Relaxed structures: RbTe

In RbTe, one Rb atom in 16 was replaced by Ca, Sr or Ba. All runs used one cell of 32 atoms, in which the atoms and the lattice relaxed.

RbTe (Pbam), relaxed in r2SCAN:
{"group": "Pbam", "cell": {"a": 5.894, "b": 11.194, "c": 4.887}, "sites": [["Rb", "4g", 0.1714, 0.8657, 0], ["Te", "4h", 0.1413, 0.6022, 0.5]]}

RbTe (Pbam), relaxed in r2SCAN+D4:
{"group": "Pbam", "cell": {"a": 5.843, "b": 11.126, "c": 4.864}, "sites": [["Rb", "4g", 0.1698, 0.8655, 0], ["Te", "4h", 0.1421, 0.6029, 0.5]]}

Ca substituting for Rb in RbTe (Pbam), 1 in 16, spin-polarized, relaxed in r2SCAN:
32
Lattice="-5.9645 -0.135 9.6369 5.9645 0.135 9.6369 6.2157 11.2803 0" pbc="T T T"
Te 1.135 4.241 2.305
Te 5.242 6.882 2.46
Rb 0.994 1.519 4.792
Rb 4.15 4.171 4.842
Rb 2.094 7.139 4.837
Rb 5.032 9.782 4.961
Te 3.74 1.183 7.198
Te 1.005 4.506 7.177
Te 8.267 10.2 7.197
Te -2.191 1.316 7.349
Te 5.362 6.661 7.284
Te 2.142 10.149 7.389
Ca -4.3 1.217 9.637
Rb 0.984 1.56 9.637
Rb 4.142 4.043 9.637
Rb -1.692 4.213 9.637
Rb 2.117 7.102 9.637
Rb 8.105 7.246 9.637
Rb 5.119 9.707 9.637
Rb 11.032 9.901 9.637
Te -2.191 1.316 11.925
Te 2.142 10.149 11.885
Te 5.362 6.661 11.99
Te 3.74 1.183 12.076
Te 1.005 4.506 12.097
Te 8.267 10.2 12.077
Rb 5.032 9.782 14.313
Rb 4.15 4.171 14.432
Rb 2.094 7.139 14.437
Rb 0.994 1.519 14.482
Te 5.242 6.882 16.814
Te 1.135 4.241 16.969

Ca substituting for Rb in RbTe (Pbam), 1 in 16, spin-polarized, relaxed in PBEsol:
32
Lattice="-5.7811 -0.1219 9.5277 5.7811 0.1219 9.5277 6.0058 11.0148 0" pbc="T T T"
Te 1.141 4.04 2.264
Te 5.084 6.736 2.428
Rb 0.965 1.47 4.813
Rb 4.058 4.081 4.798
Rb 2.045 6.971 4.782
Rb 4.855 9.553 4.925
Te 1.039 4.369 7.104
Te 8.019 9.949 7.135
Te 3.736 1.214 7.16
Te 5.211 6.529 7.191
Te -2.293 1.334 7.288
Te 1.995 9.872 7.284
Ca -4.46 1.256 9.528
Rb 0.975 1.517 9.528
Rb 3.997 4.019 9.528
Rb -1.622 4.108 9.528
Rb 2.066 6.942 9.528
Rb 7.849 7.057 9.528
Rb 4.902 9.493 9.528
Rb 10.675 9.609 9.528
Te -2.293 1.334 11.767
Te 1.995 9.872 11.771
Te 3.736 1.214 11.896
Te 5.211 6.529 11.865
Te 8.019 9.949 11.92
Te 1.039 4.369 11.952
Rb 4.855 9.553 14.13
Rb 0.965 1.47 14.243
Rb 4.058 4.081 14.258
Rb 2.045 6.971 14.273
Te 5.084 6.736 16.627
Te 1.141 4.04 16.792

Ca substituting for Rb in RbTe (Pbam), 1 in 16, spin-polarized, relaxed in r2SCAN+D4:
32
Lattice="-5.8956 -0.1297 9.587 5.8956 0.1297 9.587 6.1351 11.2252 0" pbc="T T T"
Te 1.11 4.217 2.296
Te 5.175 6.849 2.444
Rb 0.974 1.512 4.783
Rb 4.09 4.148 4.817
Rb 2.083 7.111 4.817
Rb 4.985 9.736 4.936
Te 0.998 4.476 7.144
Te 3.732 1.19 7.176
Te 5.285 6.646 7.24
Te 8.174 10.152 7.166
Te -2.182 1.313 7.309
Te 2.096 10.075 7.334
Ca -4.309 1.198 9.587
Rb 0.967 1.556 9.587
Rb 4.072 4.039 9.587
Rb -1.692 4.183 9.587
Rb 2.103 7.073 9.587
Rb 8.012 7.21 9.587
Rb 5.058 9.669 9.587
Rb 10.908 9.823 9.587
Te 2.096 10.075 11.84
Te -2.182 1.313 11.865
Te 5.285 6.646 11.934
Te 3.732 1.19 11.998
Te 0.998 4.476 12.03
Te 8.174 10.152 12.008
Rb 4.985 9.736 14.238
Rb 0.974 1.512 14.391
Rb 4.09 4.148 14.357
Rb 2.083 7.111 14.357
Te 5.175 6.849 16.73
Te 1.11 4.217 16.878

Ca substituting for Rb in RbTe (Pbam), 1 in 16, spin-polarized, relaxed in HSE06:
32
Lattice="-6.068 -0.147 9.66 6.068 0.147 9.66 6.3463 11.2814 0" pbc="T T T"
Te 1.189 4.223 2.293
Te 5.339 6.879 2.477
Rb 1.053 1.519 4.79
Rb 4.25 4.172 4.842
Rb 2.088 7.134 4.837
Rb 5.088 9.782 4.99
Te 3.769 1.158 7.195
Te 1.026 4.533 7.182
Te 8.426 10.205 7.206
Te 5.498 6.602 7.319
Te -2.226 1.295 7.38
Te 2.224 10.205 7.447
Ca -4.327 1.296 9.66
Rb 1.033 1.554 9.66
Rb 4.255 4.017 9.66
Rb -1.663 4.221 9.66
Rb 2.118 7.096 9.66
Rb 8.245 7.253 9.66
Rb 5.194 9.698 9.66
Rb 11.237 9.951 9.66
Te -2.226 1.295 11.94
Te 2.224 10.205 11.873
Te 5.498 6.602 12.001
Te 3.769 1.158 12.125
Te 1.026 4.533 12.138
Te 8.426 10.205 12.114
Rb 5.088 9.782 14.33
Rb 1.053 1.519 14.53
Rb 4.25 4.172 14.477
Rb 2.088 7.134 14.483
Te 5.339 6.879 16.843
Te 1.189 4.223 17.027

Sr substituting for Rb in RbTe (Pbam), 1 in 16, relaxed in r2SCAN:
32
Lattice="-5.9125 0.0336 9.6301 5.9125 -0.0336 9.6301 5.849 11.1599 0" pbc="T T T"
Te 0.851 4.166 2.301
Rb 1.897 7.064 4.766
Rb 1.042 1.515 4.879
Rb 3.969 4.076 4.858
Rb 4.796 9.671 4.932
Te 0.796 4.482 7.205
Te 5.061 6.682 7.245
Te -0.869 6.774 7.194
Te 8.028 10.06 7.219
Te 3.956 1.149 7.273
Te -2.209 1.202 7.35
Te 1.874 10.16 7.339
Sr -4.86 1.542 9.63
Rb 1.053 1.512 9.63
Rb 3.865 4.145 9.63
Rb -1.916 4.202 9.63
Rb 7.764 6.989 9.63
Rb 1.94 7.123 9.63
Rb 10.676 9.503 9.63
Rb 4.854 9.604 9.63
Te -2.209 1.202 11.91
Te 1.874 10.16 11.922
Te 3.956 1.149 11.987
Te 5.061 6.682 12.015
Te 8.028 10.06 12.041
Te 0.796 4.482 12.055
Te -0.869 6.774 12.066
Rb 4.796 9.671 14.328
Rb 1.042 1.515 14.382
Rb 3.969 4.076 14.403
Rb 1.897 7.064 14.494
Te 0.851 4.166 16.959

Sr substituting for Rb in RbTe (Pbam), 1 in 16, relaxed in PBEsol:
32
Lattice="-5.7593 -0.0038 9.5291 5.7593 0.0038 9.5291 5.7668 10.944 0" pbc="T T T"
Te 0.889 4.067 2.293
Te 4.935 6.683 2.421
Rb 1.909 6.946 4.747
Rb 3.906 4.011 4.795
Rb 1.015 1.472 4.877
Rb 4.714 9.503 4.894
Te 0.851 4.378 7.128
Te 7.866 9.846 7.15
Te 3.918 1.182 7.201
Te 5.026 6.531 7.175
Te 1.833 9.857 7.242
Te -2.247 1.219 7.274
Sr -4.795 1.405 9.529
Rb 1.05 1.483 9.529
Rb -1.809 4.094 9.529
Rb 3.804 4.063 9.529
Rb 7.655 6.911 9.529
Rb 1.919 6.959 9.529
Rb 4.764 9.438 9.529
Rb 10.446 9.362 9.529
Te -2.247 1.219 11.784
Te 1.833 9.857 11.816
Te 3.918 1.182 11.857
Te 0.851 4.378 11.931
Te 5.026 6.531 11.884
Te 7.866 9.846 11.909
Rb 1.015 1.472 14.181
Rb 4.714 9.503 14.164
Rb 3.906 4.011 14.264
Rb 1.909 6.946 14.312
Te 4.935 6.683 16.637
Te 0.889 4.067 16.765

Sr substituting for Rb in RbTe (Pbam), 1 in 16, relaxed in r2SCAN+D4:
32
Lattice="-5.8547 0.0397 9.5803 5.8547 -0.0397 9.5803 5.7801 11.1023 0" pbc="T T T"
Te 0.833 4.144 2.295
Rb 1.884 7.035 4.745
Rb 3.911 4.054 4.83
Rb 1.02 1.506 4.861
Rb 4.751 9.62 4.903
Te 3.927 1.148 7.238
Te 0.785 4.453 7.17
Te -0.871 6.749 7.158
Te 4.998 6.662 7.204
Te 7.932 9.997 7.185
Te -2.182 1.203 7.305
Te 1.848 10.095 7.293
Sr -4.831 1.533 9.58
Rb 1.031 1.508 9.58
Rb 3.815 4.126 9.58
Rb -1.915 4.182 9.58
Rb 7.69 6.95 9.58
Rb 1.928 7.089 9.58
Rb 10.569 9.441 9.58
Rb 4.811 9.555 9.58
Te 3.927 1.148 11.922
Te -2.182 1.203 11.855
Te 1.848 10.095 11.868
Te 0.785 4.453 11.991
Te -0.871 6.749 12.002
Te 4.998 6.662 11.957
Te 7.932 9.997 11.976
Rb 1.02 1.506 14.299
Rb 3.911 4.054 14.33
Rb 4.751 9.62 14.258
Rb 1.884 7.035 14.415
Te 0.833 4.144 16.866

Sr substituting for Rb in RbTe (Pbam), 1 in 16, relaxed in HSE06:
32
Lattice="-5.9762 0.025 9.6432 5.9762 -0.025 9.6432 5.9284 11.1868 0" pbc="T T T"
Te 0.856 4.188 2.291
Rb 1.896 7.069 4.763
Rb 1.083 1.527 4.866
Rb 4.052 4.087 4.865
Rb 4.835 9.693 4.951
Te 0.807 4.508 7.215
Te -0.863 6.771 7.201
Te 8.146 10.112 7.222
Te 3.989 1.141 7.274
Te 5.142 6.664 7.266
Te -2.244 1.187 7.374
Te 1.905 10.212 7.363
Rb 1.088 1.508 9.643
Sr -4.879 1.556 9.643
Rb 3.934 4.143 9.643
Rb -1.909 4.207 9.643
Rb 7.836 7.009 9.643
Rb 1.943 7.135 9.643
Rb 10.79 9.549 9.643
Rb 4.892 9.613 9.643
Te -2.244 1.187 11.912
Te 1.905 10.212 11.923
Te 3.989 1.141 12.012
Te 5.142 6.664 12.021
Te 0.807 4.508 12.071
Te -0.863 6.771 12.086
Te 8.146 10.112 12.065
Rb 4.835 9.693 14.335
Rb 1.083 1.527 14.42
Rb 4.052 4.087 14.421
Rb 1.896 7.069 14.523
Te 0.856 4.188 16.995

Ba substituting for Rb in RbTe (Pbam), 1 in 16, relaxed in r2SCAN:
32
Lattice="-5.9254 0.0517 9.6564 5.9254 -0.0517 9.6564 5.8272 11.1733 0" pbc="T T T"
Te 0.824 4.247 2.353
Rb 1.881 7.077 4.783
Rb 1.039 1.515 4.887
Rb 3.962 4.083 4.861
Rb 4.793 9.672 4.908
Te 0.783 4.488 7.235
Te -0.88 6.782 7.224
Te 7.999 10.048 7.245
Te 3.921 1.133 7.277
Te -2.167 1.174 7.328
Te 5.042 6.727 7.256
Te 1.886 10.148 7.314
Rb 1.048 1.506 9.656
Ba -4.931 1.566 9.656
Rb -1.935 4.201 9.656
Rb 3.867 4.178 9.656
Rb 7.75 6.979 9.656
Rb 1.918 7.145 9.656
Rb 10.664 9.488 9.656
Rb 4.838 9.623 9.656
Te 3.921 1.133 12.036
Te -2.167 1.174 11.985
Te 1.886 10.148 11.999
Te 0.783 4.488 12.078
Te 5.042 6.727 12.057
Te -0.88 6.782 12.089
Te 7.999 10.048 12.068
Rb 1.039 1.515 14.426
Rb 4.793 9.672 14.405
Rb 3.962 4.083 14.452
Rb 1.881 7.077 14.53
Te 0.824 4.247 16.959

Ba substituting for Rb in RbTe (Pbam), 1 in 16, relaxed in PBEsol:
32
Lattice="-5.7818 0.0606 9.5594 5.7818 -0.0606 9.5594 5.6666 10.8766 0" pbc="T T T"
Te 0.791 4.098 2.332
Te 4.889 6.599 2.413
Rb 1.82 6.901 4.75
Rb 3.859 3.975 4.8
Rb 1.026 1.459 4.857
Rb 4.649 9.426 4.871
Te 3.876 1.14 7.205
Te 0.767 4.345 7.162
Te 4.92 6.547 7.188
Te 7.785 9.744 7.175
Te 1.788 9.844 7.236
Te -2.118 1.188 7.256
Ba -4.825 1.509 9.559
Rb 1.038 1.459 9.559
Rb -1.888 4.1 9.559
Rb 3.758 4.06 9.559
Rb 7.566 6.795 9.559
Rb 1.841 6.95 9.559
Rb 10.387 9.245 9.559
Rb 4.689 9.375 9.559
Te 3.876 1.14 11.914
Te -2.118 1.188 11.863
Te 4.92 6.547 11.93
Te 7.785 9.744 11.944
Te 1.788 9.844 11.883
Te 0.767 4.345 11.957
Rb 4.649 9.426 14.248
Rb 1.026 1.459 14.261
Rb 3.859 3.975 14.318
Rb 1.82 6.901 14.369
Te 4.889 6.599 16.706
Te 0.791 4.098 16.787

Ba substituting for Rb in RbTe (Pbam), 1 in 16, relaxed in r2SCAN+D4:
32
Lattice="-5.8702 0.0542 9.6123 5.8702 -0.0542 9.6123 5.7677 11.1218 0" pbc="T T T"
Te 0.817 4.226 2.347
Rb 3.908 4.063 4.838
Rb 1.872 7.049 4.763
Rb 1.017 1.508 4.867
Rb 4.755 9.626 4.881
Te 3.888 1.133 7.244
Te 0.777 4.461 7.202
Te 4.983 6.705 7.219
Te -0.879 6.758 7.191
Te 7.909 9.991 7.213
Te -2.143 1.18 7.287
Te 1.872 10.088 7.275
Rb 1.026 1.503 9.612
Ba -4.892 1.558 9.612
Rb -1.929 4.182 9.612
Rb 3.824 4.157 9.612
Rb 7.683 6.947 9.612
Rb 1.909 7.113 9.612
Rb 10.568 9.438 9.612
Rb 4.799 9.581 9.612
Te -2.143 1.18 11.937
Te 1.872 10.088 11.95
Te 3.888 1.133 11.98
Te 0.777 4.461 12.022
Te 4.983 6.705 12.005
Te -0.879 6.758 12.033
Te 7.909 9.991 12.012
Rb 4.755 9.626 14.344
Rb 1.017 1.508 14.357
Rb 3.908 4.063 14.386
Rb 1.872 7.049 14.462
Te 0.817 4.226 16.878

Ba substituting for Rb in RbTe (Pbam), 1 in 16, relaxed in HSE06:
32
Lattice="-5.9842 0.0438 9.6632 5.9842 -0.0438 9.6632 5.9004 11.2228 0" pbc="T T T"
Te 0.834 4.268 2.344
Rb 1.882 7.1 4.779
Rb 1.075 1.53 4.883
Rb 4.038 4.104 4.866
Rb 4.828 9.715 4.926
Te 0.794 4.527 7.238
Te -0.874 6.792 7.224
Te 8.115 10.129 7.247
Te 3.966 1.132 7.28
Te -2.22 1.162 7.347
Te 5.128 6.712 7.275
Te 1.909 10.216 7.329
Rb 1.084 1.509 9.663
Ba -4.975 1.582 9.663
Rb -1.923 4.212 9.663
Rb 3.922 4.196 9.663
Rb 7.822 7.011 9.663
Rb 1.915 7.176 9.663
Rb 10.766 9.54 9.663
Rb 4.876 9.653 9.663
Te 3.966 1.132 12.047
Te -2.22 1.162 11.979
Te 1.909 10.216 11.998
Te 0.794 4.527 12.088
Te 5.128 6.712 12.051
Te -0.874 6.792 12.103
Te 8.115 10.129 12.08
Rb 1.075 1.53 14.444
Rb 4.828 9.715 14.4
Rb 4.038 4.104 14.46
Rb 1.882 7.1 14.547
Te 0.834 4.268 16.983
